Relaxed structures: VTe2

One point defect at a time was put into VTe2: V vacancy (site 3 of 3); Te vacancy (site 1 of 4). The perfect cell has 36 atoms. Its lattice was held, and the atoms relaxed.

A neutral V vacancy (site 3 of 3) in VTe2 (P-6m2), 36-atom cell, spin-polarized, relaxed in rVV10:
{"group": "P31m", "cell": {"a": 6.361, "c": 27.102}, "sites": [["Te", "1a", 0, 0, 0.4416], ["Te", "1a", 0, 0, 0.5705], ["Te", "2b", "1/3", "2/3", 0.4425], ["Te", "2b", "1/3", "2/3", 0.5709], ["Te", "3c", 0, 0.3266, 0.8113], ["Te", "3c", 0, 0.33, 0.6909], ["Te", "3c", 0, 0.3333, 0.1846], ["Te", "3c", 0, 0.3336, 0.3137], ["Te", "3c", 0, 0.6632, 0.929], ["Te", "3c", 0, 0.6676, 0.0572], ["V", "1a", 0, 0, 0.249], ["V", "1a", 0, 0, 0.9924], ["V", "2b", "1/3", "2/3", 0.2489], ["V", "2b", "1/3", "2/3", 0.7521], ["V", "2b", "1/3", "2/3", 0.9933], ["V", "3c", 0, 0.6686, 0.5066]]}

A neutral Te vacancy (site 1 of 4) in VTe2 (P-6m2), 36-atom cell, spin-polarized, relaxed in rVV10:
{"group": "P31m", "cell": {"a": 6.361, "c": 27.102}, "sites": [["Te", "1a", 0, 0, 0.4982], ["Te", "2b", "1/3", "2/3", 0.4269], ["Te", "2b", "1/3", "2/3", 0.5693], ["Te", "3c", 0, 0.3313, 0.6872], ["Te", "3c", 0, 0.3313, 0.3092], ["Te", "3c", 0, 0.3342, 0.181], ["Te", "3c", 0, 0.3342, 0.8154], ["Te", "3c", 0, 0.6667, 0.062], ["Te", "3c", 0, 0.6667, 0.9342], ["V", "1a", 0, 0, 0.2439], ["V", "1a", 0, 0, 0.7525], ["V", "1a", 0, 0, 0.9981], ["V", "2b", "1/3", "2/3", 0.245], ["V", "2b", "1/3", "2/3", 0.7514], ["V", "2b", "1/3", "2/3", 0.9981], ["V", "3c", 0, 0.5777, 0.4981]]}
